Relaxed structures: Sn4AsF4Cl

Hydrostatic pressure was applied to Sn4AsF4Cl. The atoms and the lattice relaxed at each pressure.

Sn4AsF4Cl (Cm), at 1.5 GPa, relaxed in rev-vdW-DF2 (VASP):
{"group": "Cm", "cell": {"a": 9.222, "b": 7.502, "c": 5.747, "beta": 93.08}, "sites": [["As", "2a", 0.1995, 0.5, 0.3926], ["Cl", "2a", 0.3093, 0, 0.6369], ["F", "4b", 0.1222, 0.2855, 0.8646], ["F", "4b", 0.3717, 0.184, 0.134], ["Sn", "2a", 0.1972, 0, 0.0644], ["Sn", "2a", 0.288, 0.5, 0.938], ["Sn", "4b", 0.009, 0.239, 0.4855]]}

Sn4AsF4Cl (Cm), at 3 GPa, relaxed in rev-vdW-DF2 (VASP):
{"group": "Cm", "cell": {"a": 9.036, "b": 7.395, "c": 5.696, "beta": 92.32}, "sites": [["As", "2a", 0.2001, 0.5, 0.3882], ["Cl", "2a", 0.3094, 0, 0.6383], ["F", "4b", 0.1228, 0.2858, 0.8653], ["F", "4b", 0.373, 0.1843, 0.1328], ["Sn", "2a", 0.193, 0, 0.0686], ["Sn", "2a", 0.2938, 0.5, 0.9328], ["Sn", "4b", 0.006, 0.2336, 0.488]]}

Sn4AsF4Cl (Cm), at 4.5 GPa, relaxed in rev-vdW-DF2 (VASP):
{"group": "Cm", "cell": {"a": 8.914, "b": 7.319, "c": 5.645, "beta": 91.91}, "sites": [["As", "2a", 0.2006, 0.5, 0.3859], ["Cl", "2a", 0.3089, 0, 0.6383], ["F", "4b", 0.1231, 0.2866, 0.8664], ["F", "4b", 0.3741, 0.1844, 0.1316], ["Sn", "2a", 0.1901, 0, 0.0712], ["Sn", "2a", 0.2981, 0.5, 0.9289], ["Sn", "4b", 0.004, 0.2303, 0.4899]]}

Sn4AsF4Cl (Cm), at 6 GPa, relaxed in rev-vdW-DF2 (VASP):
{"group": "Cm", "cell": {"a": 8.792, "b": 7.258, "c": 5.616, "beta": 91.82}, "sites": [["As", "2a", 0.2019, 0.5, 0.3857], ["Cl", "2a", 0.3109, 0, 0.6386], ["F", "4b", 0.1224, 0.2866, 0.8672], ["F", "4b", 0.3746, 0.1843, 0.1308], ["Sn", "2a", 0.1867, 0, 0.0721], ["Sn", "2a", 0.3005, 0.5, 0.9275], ["Sn", "4b", 0.003, 0.2272, 0.4902]]}
